Computed properties of TiAgPt2 (P-6m2)

This crystal was built from TiAgAl2 (P-6m2; itself made from Ag by substitution) by replacing Al by Pt.

Structure relaxed by PBEsol in a DFT program. Relaxed separately: the machine-learned potential PET-OMat-S.

Computing times, on virtual CPUs of a shared Intel Xeon (Granite Rapids) server
Method | k-points | One run
PBEsol | 14×14×4 | 52 s on 1 CPU
r2SCAN | 14×14×4 | 25 s on 1 CPU
PET-OMat-S | n/a | under 1 s on 1 CPU
One run is the wall time to compute the 4-atom cell from scratch, at fixed geometry with those k-points, plus any analysis of its bands, orbitals and charges, which differs between methods.

The plasma energy is the unscreened one, from the bands' slopes on the Fermi surface, which was sampled on a fine grid of its own, and not on the k-mesh. It is not the plasmon's energy, which is shifted by transitions between bands. Among metals that have been measured, Drude fits to optical data mostly come within 10% of such values for simple and noble metals. They are up to about 40% lower for transition metals and their compounds, and lower still for strongly correlated ones. The mean over directions is a root mean square, and can be far from the value in any one direction: here the values in the basal plane and along c differ by a factor of up to 2.7. Spin-orbit coupling can matter with Pt: in tests on metals with 5d elements, it lowered the plasma energy by 5% typically and 17% at most. The product ρλ of resistivity and mean free path follows from the Fermi surface alone, which was sampled on a fine grid of its own, and not on the k-mesh. It assumes one mean free path λ for all electrons, and gives neither ρ nor λ by itself. The smaller it is, the less resistivity a thin film's or wire's surfaces add. As a guide to real films it is rough: among metals that have been measured, fits to resistivity against thickness match it for some, and are larger for most, at times tenfold. The mean over directions is a harmonic one, and can be far from the value in any one direction: here the values in the basal plane and along c differ by a factor of up to 6.0. Spin-orbit coupling can matter with Pt: in tests on W and Pt, it raised ρλ by 10 to 25%.

{"space_group": "P-6m2 (No. 187)", "abc_angstrom": [2.8, 2.8, 9.108], "angles": [90, 90, 120], "sites": [["Pt", "2h", 0.3333, 0.6667, 0.2335], ["Ti", "1e", 0.6667, 0.3333, 0], ["Ag", "1f", 0.6667, 0.3333, 0.5]]}

Property | Method and value
Formation energy (eV/atom) | PBEsol gives −0.426, PET-OMat-S gives −0.431
Volume per atom (Å³) | PBEsol gives 15.46, PET-OMat-S gives 16.22
Drude plasma energy (mean over directions), in eV | PBEsol gives 5.98
Resistivity times mean free path, ρλ (mean over directions), in 10⁻¹⁶ Ω m² | PBEsol gives 8.1

It has no band gap in PBEsol, and the states at the Fermi level are mainly Ti d and Pt d.

At 0 K, PBEsol finds an imaginary vibration in a supercell of 72 atoms, which may only come from too few k-points, though r2SCAN in a DFT program finds no imaginary vibration at the zone centre.